Trigonal Mn2Ni2Ta2O9 from first principles

The starting structure is that of Mg2Ni2Ta2O9 (P-3c1), with Mg replaced by Mn.

VASP relaxed the atoms and the lattice in PBE+U, with PBE PAW potentials (O, Mn_pv, Ni_pv, Ta_pv), a 520 eV cutoff, Gaussian smearing of 0.05 eV, U = 3.9 eV on Mn d, U = 6.2 eV on Ni d and 5×5×2 k-points along the computed cell's own vectors. r2SCAN was run once at that geometry, with no U, from the same starting spins. The spins are collinear and spin–orbit coupling is left out, so no moment has an orbital part. An atom's moment is the part within a sphere round it, so the atoms' moments needn't add up to the cell's. In a test, such moments on V to Ni lay typically 0.2 to 0.4 μB from measured ordered moments. In a test, a search of spin orders like the one below ended with antiparallel spins for three in four known antiferromagnets, and with parallel ones for seven in eight ferromagnets.

Computing times, on virtual CPUs of a shared Intel Xeon server
Method | k-points | Work | Runs | Total CPU time
PBE+U (VASP) | 5×5×2 | 1 cell of 30 atoms, relaxed | 6 | 3.8 h
r2SCAN (VASP) | 5×5×2 | 1 cell of 30 atoms, fixed geometry | 1 | 58 min
A total includes any relaxation, mostly from another method's geometry, and further runs for band edges, spin states, other properties or references, whose cells and meshes can differ.

The PBE+U formation energy is against the pure elements, each relaxed by the same method but with no U on Mn or Ni. It includes the fitted corrections of Wang et al. (2021) that the Materials Project uses: −0.687 eV for each O, −1.668 eV for each Mn and −2.541 eV for each Ni. In a test on known compounds, such values lay typically 0.05 eV per atom from measured enthalpies, and over 0.18 in one case of ten. It doesn't show whether the crystal is stable against other compounds.

Net spin moment of the 30-atom cell: PBE+U gives 0.00 μB, r2SCAN gives 0.00 μB
Formation energy: PBE+U gives −2.441 eV/atom
Volume: PBE+U gives 11.45 Å³ per atom

In PBE+U the state given has antiparallel spins that cancel, and a gap at the computed k-points. Its spins started with sizes of 5 μB on Mn and 3 μB on Ni. The crystal was first relaxed from a start with parallel spins, and two other patterns of signs were then tried at that geometry. The lower lay 26 meV per atom of Mn or Ni below the first state, so it was relaxed in its turn and is the one given. The first had parallel spins, with a net moment of 28.00 μB for this cell. An order that wasn't tried may lie lower. The relaxation kept the symmetry of the atoms and their starting spins. Any distortions of under 0.02 Å were then averaged out.

The crystal is trigonal (P-3c1). Its 30-atom cell in JSON:
{"lattice_angstrom": [[5.2903, 0.0, 0.0], [-2.6452, 4.5815, 0.0], [0.0, 0.0, 14.1714]], "species": ["O", "O", "O", "O", "O", "O", "O", "O", "O", "O", "O", "O", "O", "O", "O", "O", "O", "O", "Mn", "Mn", "Mn", "Mn", "Ni", "Ni", "Ni", "Ni", "Ta", "Ta", "Ta", "Ta"], "fractional": [[0.3377, 0.0182, 0.4177], [0.6805, 0.6623, 0.4177], [0.9818, 0.3195, 0.4177], [0.6805, 0.0182, 0.9177], [0.3377, 0.3195, 0.9177], [0.9818, 0.6623, 0.9177], [0.6623, 0.9818, 0.5823], [0.3195, 0.3377, 0.5823], [0.0182, 0.6805, 0.5823], [0.3195, 0.9818, 0.0823], [0.6623, 0.6805, 0.0823], [0.0182, 0.3377, 0.0823], [0.2767, 0.2767, 0.25], [0.0, 0.7233, 0.25], [0.7233, 0.0, 0.25], [0.0, 0.2767, 0.75], [0.2767, 0.0, 0.75], [0.7233, 0.7233, 0.75], [0.3333, 0.6667, 0.195], [0.3333, 0.6667, 0.695], [0.6667, 0.3333, 0.805], [0.6667, 0.3333, 0.305], [0.3333, 0.6667, 0.4894], [0.3333, 0.6667, 0.9894], [0.6667, 0.3333, 0.5106], [0.6667, 0.3333, 0.0106], [0.0, 0.0, 0.1402], [0.0, 0.0, 0.6402], [0.0, 0.0, 0.8598], [0.0, 0.0, 0.3598]]}

Spin moments in μB, in the same order of atoms:
PBE+U: −0.02 −0.02 −0.02 −0.02 −0.02 −0.02 0.02 0.02 0.02 0.02 0.02 0.02 0.00 0.00 0.00 0.00 0.00 0.00 4.58 4.58 −4.58 −4.58 1.79 1.79 −1.79 −1.79 −0.02 −0.02 0.02 0.02
r2SCAN: −0.02 −0.02 −0.02 −0.02 −0.02 −0.02 0.02 0.02 0.02 0.02 0.02 0.02 0.00 0.00 0.00 0.00 0.00 0.00 4.47 4.47 −4.47 −4.47 1.68 1.68 −1.68 −1.68 −0.02 −0.02 0.02 0.02